Sr4ZnCd (Cmmm)

Sr4ZnCd was modelled from Ba2Zn (I4/mmm) by replacing 50% of the Zn by Cd in an ordered pattern, then replacing Ba by Sr.

The DFT code relaxed the cell in r2SCAN, with the DFT code's soft PAW datasets, plane waves to 500 eV, Gaussian smearing of 0.1 eV. A copy was also relaxed with the hybrid HSE06, PBEsol and the machine-learned potential PET-MAD-S 1.6.

Computing times, on virtual CPUs of a shared AMD EPYC server
Method | k-points | One run
r2SCAN | 7×7×7 | 81 s on 1 CPU
PBEsol | 7×7×7 | 40 s on 1 CPU
r2SCAN+SOC | 7×7×7 | 1.7 min on 2 CPUs
HSE06 | 6×6×6 | 95 s on 6 CPUs
PET-MAD-S 1.6 | n/a | under 1 s on 1 CPU
One run is the wall time to compute the 6-atom cell from scratch, at fixed geometry with those k-points, plus any analysis of its bands, orbitals and charges, which differs between methods.

HSE06 tends to make a metal's bands too wide and its moments too large, so a GGA is often nearer to measurement. The density of states is a broadened average over interpolated bands, and can be 20% or more from the value at the Fermi level itself.

Property | Method and value
Formation energy (eV/atom) | r2SCAN gives −0.182, HSE06 gives −0.152, PBEsol gives −0.162, PET-MAD-S 1.6 gives −0.168
Volume per atom (Å³) | r2SCAN gives 39.07, HSE06 gives 40.02, PBEsol gives 36.86, PET-MAD-S 1.6 gives 39.06
Bulk modulus (GPa) | HSE06 gives 17, PBEsol gives 20, PET-MAD-S 1.6 gives 18
Density of states within 0.4 eV of E_F (states/eV per atom) | r2SCAN gives 0.85, HSE06 gives 0.78, PBEsol gives 0.86
Shear modulus (GPa) | HSE06 gives 11, PBEsol gives 14, PET-MAD-S 1.6 gives 12
Debye temperature from elasticity (K) | HSE06 gives 167, PBEsol gives 185, PET-MAD-S 1.6 gives 177

It has no band gap in r2SCAN. It has none in HSE06 either.

At 0 K, r2SCAN finds no imaginary vibration at the zone centre.

The crystal is orthorhombic, Cmmm (No. 65), with a = 5.690 Å, b = 14.480 Å, c = 5.691 Å. Its sites are Cd 2a (0, 0, 0); Zn 2c (0, 1/2, 1/2); Sr 4i (0, 0.3675, 0), 4j (0, 0.1323, 1/2).